Crystal record: In3HfRh8 (P3m1)

This crystal was derived from Mg3HfCo8 (P3m1) by replacing Co by Rh, then replacing Mg by Cd, then replacing Cd by In.

How was it computed?
The geometry is from r2SCAN (our DFT code, 500 eV cutoff) under symmetry constraints. Values from the hybrid HSE06 (our DFT code) and PBEsol (our DFT code) follow a separate relaxation.

Computing times, on virtual CPUs of a shared AMD EPYC server
Method | k-points | One run
r2SCAN (our DFT code) | 7×7×4 | 2.4 min on 1 CPU
r2SCAN (GPAW) | 7×7×4 | not given
PBEsol (our DFT code) | 7×7×4 | 84 s on 1 CPU
r2SCAN+SOC (our DFT code) | 7×7×4 | 2.8 min on 2 CPUs
HSE06 (our DFT code) | 7×7×4 | 95 s on 8 CPUs
One run is the wall time to compute the 12-atom cell from scratch, at fixed geometry with those k-points, plus any analysis of its bands, orbitals and charges, which differs between methods.

A machine-learned potential finds that this structure, once disturbed, distorts and gains at least 28 meV per atom. HSE06 tends to make a metal's bands too wide and its moments too large, so a GGA is often nearer to measurement. The density of states is a broadened average over interpolated bands, and can be 20% or more from the value at the Fermi level itself.

What does the calculation predict?
Property | r2SCAN | HSE06 | PBEsol
Formation energy (eV/atom) | −0.284 | −0.381 | −0.232
Volume per atom (Å³) | 16.25 | 16.12 | 16.01
Density of states within 0.4 eV of E_F (states/eV per atom) | 0.83 | 0.50 | 0.88
Highest phonon at Γ (cm⁻¹) | n/a | n/a | 323

It has no band gap in r2SCAN, and the states at the Fermi level are mainly Rh d. It has none in HSE06 either. Local-orbital BLYP in the program SIESTA disagrees on the volume per atom, giving 17.68 Å³.

What is known of its stability?
At 0 K, PBEsol finds it unstable, with imaginary vibration at the zone centre (down to 92i cm⁻¹).

Where are the atoms?
The crystal is trigonal (P3m1). Its primitive cell in POSCAR format:
In3HfRh8
1.0
5.1959 0 0
-2.598 4.4998 0
0 0 8.3422
In Rh Hf
3 8 1
Direct
0 0 0.9956
0 0 0.3659
0.3333 0.6667 0.4895
0.6667 0.3333 0.4323
0.6667 0.3333 0.9308
0.4963 0.5037 0.1781
0.4963 0.9927 0.1781
0.0073 0.5037 0.1781
0.8371 0.1629 0.6839
0.8371 0.6741 0.6839
0.3259 0.1629 0.6839
0.3333 0.6667 0.8477